Relaxed structures: Ca2ZnO3

In Ca2ZnO3, every Ca atom was replaced by Mg, Sr or Ba. Each began in the structure of Ca2ZnO3, and the atoms and the lattice relaxed within its symmetry.

Ca2ZnO3 (Immm), relaxed in HSE06 (VASP):
{"group": "Immm", "cell": {"a": 3.26, "b": 4.713, "c": 9.744}, "sites": [["Ca", "4i", 0, 0, 0.3356], ["O", "2d", 0, 0.5, 0], ["O", "4j", 0, 0.5, 0.3469], ["Zn", "2a", 0, 0, 0]]}

Ca2ZnO3 (Immm), relaxed in r2SCAN (VASP):
{"group": "Immm", "cell": {"a": 3.26, "b": 4.715, "c": 9.728}, "sites": [["Ca", "4i", 0, 0, 0.3352], ["O", "2d", 0, 0.5, 0], ["O", "4j", 0, 0.5, 0.3472], ["Zn", "2a", 0, 0, 0]]}

Mg2ZnO3 (Immm), relaxed in HSE06 (VASP):
{"group": "Immm", "cell": {"a": 2.993, "b": 4.226, "c": 8.971}, "sites": [["Mg", "4i", 0, 0, 0.3341], ["O", "2d", 0, 0.5, 0], ["O", "4j", 0, 0.5, 0.329], ["Zn", "2a", 0, 0, 0]]}

Sr2ZnO3 (Immm), unstable to distortion according to a learned potential, relaxed in HSE06 (VASP):
{"group": "Immm", "cell": {"a": 3.393, "b": 5.036, "c": 10.288}, "sites": [["O", "2d", 0, 0.5, 0], ["O", "4j", 0, 0.5, 0.3574], ["Sr", "4i", 0, 0, 0.3354], ["Zn", "2a", 0, 0, 0]]}

Sr2ZnO3 (Immm), unstable to distortion according to a learned potential, relaxed in PBEsol (Quantum ESPRESSO):
{"group": "Immm", "cell": {"a": 3.376, "b": 5.002, "c": 10.181}, "sites": [["O", "2d", 0, 0.5, 0], ["O", "4j", 0, 0.5, 0.357], ["Sr", "4i", 0, 0, 0.335], ["Zn", "2a", 0, 0, 0]]}

Sr2ZnO3 (Immm), unstable to distortion according to a learned potential, relaxed in r2SCAN (VASP):
{"group": "Immm", "cell": {"a": 3.394, "b": 5.04, "c": 10.279}, "sites": [["O", "2d", 0, 0.5, 0], ["O", "4j", 0, 0.5, 0.3579], ["Sr", "4i", 0, 0, 0.3349], ["Zn", "2a", 0, 0, 0]]}

Ba2ZnO3 (Immm), unstable to distortion according to a learned potential, relaxed in HSE06 (VASP):
{"group": "Immm", "cell": {"a": 3.468, "b": 5.315, "c": 11.056}, "sites": [["Ba", "4i", 0, 0, 0.3367], ["O", "2d", 0, 0.5, 0], ["O", "4j", 0, 0.5, 0.3708], ["Zn", "2a", 0, 0, 0]]}

Ba2ZnO3 (Immm), unstable to distortion according to a learned potential, relaxed in PBEsol (Quantum ESPRESSO):
{"group": "Immm", "cell": {"a": 3.462, "b": 5.301, "c": 10.994}, "sites": [["Ba", "4i", 0, 0, 0.3354], ["O", "2d", 0, 0.5, 0], ["O", "4j", 0, 0.5, 0.3715], ["Zn", "2a", 0, 0, 0]]}

Sr2ZnO3 (Immm), held on the lattice of Ca2ZnO3, relaxed in HSE06 (VASP):
{"group": "Immm", "cell": {"a": 3.26, "b": 4.713, "c": 9.744}, "sites": [["O", "2d", 0, 0.5, 0], ["O", "4j", 0, 0.5, 0.3594], ["Sr", "4i", 0, 0, 0.3312], ["Zn", "2a", 0, 0, 0]]}

Sr2ZnO3 (Immm), held on the lattice of Ca2ZnO3, relaxed in PBEsol (Quantum ESPRESSO):
{"group": "Immm", "cell": {"a": 3.242, "b": 4.682, "c": 9.645}, "sites": [["O", "2d", 0, 0.5, 0], ["O", "4j", 0, 0.5, 0.3595], ["Sr", "4i", 0, 0, 0.3307], ["Zn", "2a", 0, 0, 0]]}

Sr2ZnO3 (Immm), held on the lattice of Ca2ZnO3, relaxed in r2SCAN (VASP):
{"group": "Immm", "cell": {"a": 3.261, "b": 4.715, "c": 9.729}, "sites": [["O", "2d", 0, 0.5, 0], ["O", "4j", 0, 0.5, 0.3604], ["Sr", "4i", 0, 0, 0.3305], ["Zn", "2a", 0, 0, 0]]}
